Relaxed structures: Sb2SeTe2

Biaxial strain was applied to Sb2SeTe2 in the (0001) plane. Positive strain is tensile. Indices refer to the conventional cell of the ordered crystal (R-3m). The atoms and the rest of the lattice relaxed, so that the only stress is the imposed one.

Sb2SeTe2 (R-3m), relaxed in PBE+D3(BJ) (Quantum ESPRESSO):
{"group": "R-3m", "cell": {"a": 4.192, "c": 29.22}, "sites": [["Sb", "6c", 0, 0, 0.1061], ["Se", "3b", 0, 0, 0.5], ["Te", "6c", 0, 0, 0.287]]}

Sb2SeTe2 (R-3m), -1.6% biaxial strain in the (0001) plane, relaxed in PBE+D3(BJ) (Quantum ESPRESSO):
{"group": "R-3m", "cell": {"a": 4.125, "c": 29.724}, "sites": [["Sb", "6c", 0, 0, 0.1062], ["Se", "3b", 0, 0, 0.5], ["Te", "6c", 0, 0, 0.2869]]}

Sb2SeTe2 (R-3m), -0.8% biaxial strain in the (0001) plane, relaxed in PBE+D3(BJ) (Quantum ESPRESSO):
{"group": "R-3m", "cell": {"a": 4.158, "c": 29.481}, "sites": [["Sb", "6c", 0, 0, 0.1062], ["Se", "3b", 0, 0, 0.5], ["Te", "6c", 0, 0, 0.2869]]}

Sb2SeTe2 (R-3m), +0.8% biaxial strain in the (0001) plane, relaxed in PBE+D3(BJ) (Quantum ESPRESSO):
{"group": "R-3m", "cell": {"a": 4.225, "c": 28.99}, "sites": [["Sb", "6c", 0, 0, 0.1061], ["Se", "3b", 0, 0, 0.5], ["Te", "6c", 0, 0, 0.2871]]}

Sb2SeTe2 (R-3m), +1.6% biaxial strain in the (0001) plane, relaxed in PBE+D3(BJ) (Quantum ESPRESSO):
{"group": "R-3m", "cell": {"a": 4.259, "c": 28.716}, "sites": [["Sb", "6c", 0, 0, 0.1061], ["Se", "3b", 0, 0, 0.5], ["Te", "6c", 0, 0, 0.2871]]}

Sb2SeTe2 (R-3m), +1.6% biaxial strain in the (0001) plane, other dimensions held, relaxed in PBE+D3(BJ) (Quantum ESPRESSO):
{"group": "R-3m", "cell": {"a": 4.259, "c": 29.224}, "sites": [["Sb", "6c", 0, 0, 0.1066], ["Se", "3b", 0, 0, 0.5], ["Te", "6c", 0, 0, 0.2859]]}
